Relaxed structures: MgRh2

In MgRh2, one Mg atom in 8 was replaced by Ca, In or Ba. All runs used one cell of 24 atoms, in which the atoms and the lattice relaxed.

MgRh2 (Fd-3m), relaxed in HSE12s:
{"group": "Fd-3m", "origin": 2, "cell": {"a": 7.197}, "sites": [["Mg", "8b", 0.125, 0.125, 0.625], ["Rh", "16c", 0, 0, 0]]}

Ca substituting for Mg in MgRh2 (Fd-3m), 1 in 8, relaxed in r2SCAN:
{"group": "P-43m", "cell": {"a": 7.273}, "sites": [["Ca", "1b", 0.5, 0.5, 0.5], ["Mg", "3d", 0, 0, 0.5], ["Mg", "4e", 0.246, 0.246, 0.246], ["Rh", "4e", 0.1248, 0.1248, 0.8752], ["Rh", "12i", 0.1192, 0.3721, 0.6279]]}

Ca substituting for Mg in MgRh2 (Fd-3m), 1 in 8, relaxed in PBEsol:
{"group": "P-43m", "cell": {"a": 7.244}, "sites": [["Ca", "1b", 0.5, 0.5, 0.5], ["Mg", "3d", 0, 0, 0.5], ["Mg", "4e", 0.2469, 0.2469, 0.2469], ["Rh", "4e", 0.1248, 0.1248, 0.8752], ["Rh", "12i", 0.1195, 0.3723, 0.6277]]}

Ca substituting for Mg in MgRh2 (Fd-3m), 1 in 8, relaxed in HSE06:
{"group": "P-43m", "cell": {"a": 7.252}, "sites": [["Ca", "1b", 0.5, 0.5, 0.5], ["Mg", "3d", 0, 0, 0.5], ["Mg", "4e", 0.2461, 0.2461, 0.2461], ["Rh", "4e", 0.1249, 0.1249, 0.8751], ["Rh", "12i", 0.1192, 0.3722, 0.6278]]}

Ca substituting for Mg in MgRh2 (Fd-3m), 1 in 8, relaxed in HSE12s:
{"group": "P-43m", "cell": {"a": 7.235}, "sites": [["Ca", "1b", 0.5, 0.5, 0.5], ["Mg", "3d", 0, 0, 0.5], ["Mg", "4e", 0.2456, 0.2456, 0.2456], ["Rh", "4e", 0.1248, 0.1248, 0.8752], ["Rh", "12i", 0.1196, 0.3723, 0.6277]]}

In substituting for Mg in MgRh2 (Fd-3m), 1 in 8, relaxed in r2SCAN:
{"group": "P-43m", "cell": {"a": 7.246}, "sites": [["In", "1b", 0.5, 0.5, 0.5], ["Mg", "3d", 0, 0, 0.5], ["Mg", "4e", 0.2473, 0.2473, 0.2473], ["Rh", "4e", 0.1252, 0.1252, 0.8748], ["Rh", "12i", 0.1252, 0.3752, 0.6248]]}

In substituting for Mg in MgRh2 (Fd-3m), 1 in 8, relaxed in PBEsol:
{"group": "P-43m", "cell": {"a": 7.22}, "sites": [["In", "1b", 0.5, 0.5, 0.5], ["Mg", "3d", 0, 0, 0.5], ["Mg", "4e", 0.2475, 0.2475, 0.2475], ["Rh", "4e", 0.1252, 0.1252, 0.8748], ["Rh", "12i", 0.1254, 0.3753, 0.6247]]}

In substituting for Mg in MgRh2 (Fd-3m), 1 in 8, relaxed in HSE06:
{"group": "P-43m", "cell": {"a": 7.223}, "sites": [["In", "1b", 0.5, 0.5, 0.5], ["Mg", "3d", 0, 0, 0.5], ["Mg", "4e", 0.2472, 0.2472, 0.2472], ["Rh", "4e", 0.1252, 0.1252, 0.8748], ["Rh", "12i", 0.1254, 0.3753, 0.6247]]}

In substituting for Mg in MgRh2 (Fd-3m), 1 in 8, relaxed in HSE12s:
{"group": "P-43m", "cell": {"a": 7.205}, "sites": [["In", "1b", 0.5, 0.5, 0.5], ["Mg", "3d", 0, 0, 0.5], ["Mg", "4e", 0.2472, 0.2472, 0.2472], ["Rh", "4e", 0.1252, 0.1252, 0.8748], ["Rh", "12i", 0.1255, 0.3753, 0.6247]]}

Ba substituting for Mg in MgRh2 (Fd-3m), 1 in 8, relaxed in r2SCAN:
{"group": "P-43m", "cell": {"a": 7.334}, "sites": [["Ba", "1b", 0.5, 0.5, 0.5], ["Mg", "3d", 0, 0, 0.5], ["Mg", "4e", 0.2391, 0.2391, 0.2391], ["Rh", "4e", 0.1239, 0.1239, 0.8761], ["Rh", "12i", 0.1124, 0.3682, 0.6318]]}

Ba substituting for Mg in MgRh2 (Fd-3m), 1 in 8, relaxed in PBEsol:
{"group": "P-43m", "cell": {"a": 7.298}, "sites": [["Ba", "1b", 0.5, 0.5, 0.5], ["Mg", "3d", 0, 0, 0.5], ["Mg", "4e", 0.241, 0.241, 0.241], ["Rh", "4e", 0.124, 0.124, 0.876], ["Rh", "12i", 0.1133, 0.3688, 0.6312]]}

Ba substituting for Mg in MgRh2 (Fd-3m), 1 in 8, relaxed in HSE06:
{"group": "P-43m", "cell": {"a": 7.308}, "sites": [["Ba", "1b", 0.5, 0.5, 0.5], ["Mg", "3d", 0, 0, 0.5], ["Mg", "4e", 0.2394, 0.2394, 0.2394], ["Rh", "4e", 0.124, 0.124, 0.876], ["Rh", "12i", 0.1138, 0.3689, 0.6311]]}

Ba substituting for Mg in MgRh2 (Fd-3m), 1 in 8, relaxed in HSE12s:
{"group": "P-43m", "cell": {"a": 7.291}, "sites": [["Ba", "1b", 0.5, 0.5, 0.5], ["Mg", "3d", 0, 0, 0.5], ["Mg", "4e", 0.2387, 0.2387, 0.2387], ["Rh", "4e", 0.124, 0.124, 0.876], ["Rh", "12i", 0.1144, 0.3692, 0.6308]]}
